Relaxed structures: Hf2TiMoC4

A uniaxial stress strained Hf2TiMoC4 along [010]. Positive strain is tensile. Indices refer to the conventional cell of the ordered crystal (C2/m). On the hexagonal axes of the simpler crystal in which Ti and Mo aren't told apart, [010] is of the type <11-20>. The atoms and the rest of the lattice relaxed, so that the only stress is the imposed one.

Hf2TiMoC4 (C2/m), relaxed in r2SCAN (VASP):
{"group": "C2/m", "cell": {"a": 10.519, "b": 3.17, "c": 5.49, "beta": 100.11}, "sites": [["C", "4i", 0.1186, 0, 0.8728], ["C", "4i", 0.1195, 0.5, 0.3731], ["Hf", "4i", 0.2478, 0, 0.249], ["Mo", "2c", 0, 0, 0.5], ["Ti", "2b", 0, 0.5, 0]]}

Hf2TiMoC4 (C2/m), -0.5% uniaxial strain along [010], relaxed in r2SCAN (VASP):
{"group": "C2/m", "cell": {"a": 10.532, "b": 3.154, "c": 5.495, "beta": 100.14}, "sites": [["C", "4i", 0.1185, 0, 0.873], ["C", "4i", 0.1195, 0.5, 0.3732], ["Hf", "4i", 0.2479, 0, 0.249], ["Mo", "2c", 0, 0, 0.5], ["Ti", "2b", 0, 0.5, 0]]}

Hf2TiMoC4 (C2/m), -0.5% uniaxial strain along [010], relaxed in PBEsol (GPAW):
{"group": "C2/m", "cell": {"a": 10.481, "b": 3.136, "c": 5.467, "beta": 100.16}, "sites": [["C", "4i", 0.1175, 0, 0.8724], ["C", "4i", 0.1184, 0.5, 0.373], ["Hf", "4i", 0.2481, 0, 0.2491], ["Mo", "2c", 0, 0, 0.5], ["Ti", "2b", 0, 0.5, 0]]}

Hf2TiMoC4 (C2/m), -1% uniaxial strain along [010], relaxed in r2SCAN (VASP):
{"group": "C2/m", "cell": {"a": 10.546, "b": 3.138, "c": 5.5, "beta": 100.17}, "sites": [["C", "4i", 0.1185, 0, 0.8731], ["C", "4i", 0.1195, 0.5, 0.3734], ["Hf", "4i", 0.2479, 0, 0.249], ["Mo", "2c", 0, 0, 0.5], ["Ti", "2b", 0, 0.5, 0]]}

Hf2TiMoC4 (C2/m), -1% uniaxial strain along [010], relaxed in PBEsol (GPAW):
{"group": "C2/m", "cell": {"a": 10.496, "b": 3.121, "c": 5.472, "beta": 100.21}, "sites": [["C", "4i", 0.1174, 0, 0.8726], ["C", "4i", 0.1184, 0.5, 0.3732], ["Hf", "4i", 0.2481, 0, 0.249], ["Mo", "2c", 0, 0, 0.5], ["Ti", "2b", 0, 0.5, 0]]}

Hf2TiMoC4 (C2/m), -1.5% uniaxial strain along [010], relaxed in r2SCAN (VASP):
{"group": "C2/m", "cell": {"a": 10.56, "b": 3.122, "c": 5.506, "beta": 100.21}, "sites": [["C", "4i", 0.1185, 0, 0.8733], ["C", "4i", 0.1195, 0.5, 0.3736], ["Hf", "4i", 0.248, 0, 0.2489], ["Mo", "2c", 0, 0, 0.5], ["Ti", "2b", 0, 0.5, 0]]}

Hf2TiMoC4 (C2/m), -1.5% uniaxial strain along [010], relaxed in PBEsol (GPAW):
{"group": "C2/m", "cell": {"a": 10.511, "b": 3.105, "c": 5.477, "beta": 100.26}, "sites": [["C", "4i", 0.1174, 0, 0.8727], ["C", "4i", 0.1184, 0.5, 0.3733], ["Hf", "4i", 0.2482, 0, 0.249], ["Mo", "2c", 0, 0, 0.5], ["Ti", "2b", 0, 0.5, 0]]}

Hf2TiMoC4 (C2/m), -1.5% uniaxial strain along [010], other dimensions held, relaxed in r2SCAN (VASP):
{"group": "C2/m", "cell": {"a": 10.519, "b": 3.122, "c": 5.49, "beta": 100.11}, "sites": [["C", "4i", 0.1184, 0, 0.8733], ["C", "4i", 0.1195, 0.5, 0.3734], ["Hf", "4i", 0.248, 0, 0.2489], ["Mo", "2c", 0, 0, 0.5], ["Ti", "2b", 0, 0.5, 0]]}

Hf2TiMoC4 (C2/m), -1.5% uniaxial strain along [010], other dimensions held, relaxed in PBEsol (GPAW):
{"group": "C2/m", "cell": {"a": 10.466, "b": 3.105, "c": 5.462, "beta": 100.11}, "sites": [["C", "4i", 0.1173, 0, 0.8728], ["C", "4i", 0.1183, 0.5, 0.3732], ["Hf", "4i", 0.2482, 0, 0.249], ["Mo", "2c", 0, 0, 0.5], ["Ti", "2b", 0, 0.5, 0]]}
